Relaxed structures: SrBiO3

One point defect at a time was put into SrBiO3: Sr vacancy (site 1 of 2); Sr vacancy (site 2 of 2); Li interstitial. The perfect cell has 30 atoms. Its lattice was held, and the atoms relaxed.

A neutral Sr vacancy (site 1 of 2) in SrBiO3 (R3), 30-atom cell, spin-polarized, relaxed in r2SCAN (VASP):
29
Lattice="-6.0123 0 0 -3.0061 -5.2068 0 0 0 15.8326" pbc="T T T"
Sr -6.012 -3.471 0.883
O -2.175 -3.441 2.152
O -4.899 -1.602 2.152
O -1.944 -0.163 2.152
Bi -3.006 -1.736 3.099
Bi 0 0 3.32
O -3.624 -3.314 4.457
O -1.33 -1.481 4.457
O -4.065 -0.411 4.457
Sr -6.012 -3.471 5.158
Sr -3.006 -1.736 6.508
O -4.857 -4.787 7.106
O -7.729 -3.814 7.106
O -5.451 -1.813 7.106
Bi 0 0 8.092
Bi -6.012 -3.471 8.665
O -3.737 -3.725 9.423
O -0.918 -1.373 9.423
O -4.364 -0.108 9.423
Sr -3.006 -1.736 10.49
Sr 0 0 11.495
O -1.859 -3.119 12.33
O -4.778 -2.037 12.33
O -2.381 -0.051 12.33
Bi -6.012 -3.471 13.376
Bi -3.006 -1.736 13.888
O -6.595 -5.055 14.73
O -4.349 -3.184 14.73
O -7.092 -2.175 14.73

A neutral Sr vacancy (site 1 of 2) in SrBiO3 (R3), 30-atom cell, spin-polarized, relaxed in PBEsol (VASP):
29
Lattice="-5.9919 0 0 -2.996 -5.1891 0 0 0 15.7736" pbc="T T T"
Sr -5.992 -3.459 0.875
O -2.172 -3.443 2.123
O -4.892 -1.587 2.123
O -1.925 -0.159 2.123
Bi -2.996 -1.73 3.071
Bi 0 0 3.302
O -3.623 -3.303 4.44
O -1.32 -1.486 4.44
O -4.045 -0.4 4.44
Sr -5.992 -3.459 5.155
Sr -2.996 -1.73 6.453
O -4.852 -4.791 7.079
O -7.715 -3.781 7.079
O -5.409 -1.807 7.079
Bi 0 0 8.069
Bi -5.992 -3.459 8.644
O -3.752 -3.726 9.42
O -0.889 -1.386 9.42
O -4.347 -0.077 9.42
Sr -2.996 -1.73 10.438
Sr 0 0 11.463
O -1.873 -3.103 12.278
O -4.747 -2.016 12.278
O -2.368 -0.07 12.278
Bi -5.992 -3.459 13.324
Bi -2.996 -1.73 13.825
O -6.57 -5.038 14.685
O -4.336 -3.17 14.685
O -7.07 -2.17 14.685

A neutral Sr vacancy (site 2 of 2) in SrBiO3 (R3), 30-atom cell, spin-polarized, relaxed in r2SCAN (VASP):
29
Lattice="-6.0123 0 0 -3.0061 -5.2068 0 0 0 15.8326" pbc="T T T"
Sr -6.012 -3.471 1.238
O -2.442 -3.542 1.831
O -4.853 -1.32 1.831
O -1.723 -0.344 1.831
Bi -3.006 -1.736 2.836
Bi 0 0 3.41
O -3.919 -3.115 4.157
O -1.355 -1.836 4.157
O -3.745 -0.255 4.157
Sr -6.012 -3.471 5.223
Sr -3.006 -1.736 6.287
O -4.821 -4.839 7.052
O -7.793 -3.819 7.052
O -5.423 -1.756 7.052
Bi 0 0 8.189
Bi -6.012 -3.471 8.543
O -3.898 -3.635 9.327
O -0.916 -1.558 9.327
O -4.205 -0.014 9.327
Sr -3.006 -1.736 10.676
O -1.883 -3.045 12.648
O -4.702 -2.054 12.648
O -2.434 -0.108 12.648
Bi -6.012 -3.471 13.547
Bi -3.006 -1.736 14.022
O -6.626 -5.051 15.023
O -4.337 -3.213 15.023
O -7.074 -2.149 15.023
Sr 0 0 15.742

A neutral Li interstitial in SrBiO3 (R3), 30-atom cell, spin-polarized, relaxed in r2SCAN (VASP):
31
Lattice="-6.0123 0 0 -3.0061 -5.2068 0 0 0 15.8326" pbc="T T T"
Li -2.777 -2.368 0.421
Sr -5.965 -3.645 1.019
O -2.385 -3.525 1.896
O -4.806 -1.536 1.933
O -1.83 -0.5 1.897
Bi -3.019 -1.827 3.073
Bi -6.02 -0.114 3.437
O -3.795 -3.284 4.36
O -1.364 -1.765 4.375
O -3.884 -0.406 4.356
Sr -6.02 -3.554 5.246
Sr -3.014 -1.816 6.462
O -7.765 -3.898 7.049
O -5.451 -1.863 7.047
O -4.848 -4.886 7.051
Bi -6.021 -0.077 8.05
Bi -6.022 -3.549 8.636
O -3.763 -3.785 9.352
O -0.932 -1.472 9.352
O -4.351 -0.178 9.352
Sr -3.015 -1.811 10.489
Sr -6.03 -0.075 11.394
O -2.031 -3.29 12.353
O -4.757 -1.883 12.355
O -2.228 -0.25 12.368
Bi -6.068 -3.574 13.433
Bi -3.056 -1.812 13.732
O -3.7 -0.025 14.961
O -4.126 -3.281 15.129
O -7.219 -2.22 15.102
Sr -6.008 -0.211 15.747

A neutral Li interstitial in SrBiO3 (R3), 30-atom cell, spin-polarized, relaxed in PBEsol (VASP):
31
Lattice="-5.9919 0 0 -2.996 -5.1891 0 0 0 15.7736" pbc="T T T"
Li -2.818 -2.316 0.424
Sr -5.959 -3.629 0.999
O -2.371 -3.514 1.879
O -4.783 -1.542 1.904
O -1.824 -0.48 1.887
Bi -3.005 -1.819 3.066
Bi -5.999 -0.109 3.413
O -3.772 -3.287 4.361
O -1.348 -1.753 4.372
O -3.877 -0.407 4.359
Sr -5.995 -3.544 5.233
Sr -2.999 -1.812 6.429
O -4.839 -4.884 7.022
O -7.738 -3.871 7.021
O -5.411 -1.864 7.02
Bi -5.996 -0.08 8.024
Bi -5.997 -3.539 8.611
O -3.763 -3.782 9.341
O -0.911 -1.481 9.341
O -4.33 -0.161 9.342
Sr -3.001 -1.807 10.441
Sr -6.005 -0.077 11.359
O -2.026 -3.276 12.292
O -4.747 -1.895 12.292
O -2.219 -0.247 12.308
Bi -6.036 -3.562 13.382
Bi -3.037 -1.81 13.669
O -3.696 -0.033 14.915
O -7.195 -2.199 15.043
O -4.132 -3.29 15.053
Sr -5.993 -0.2 15.688
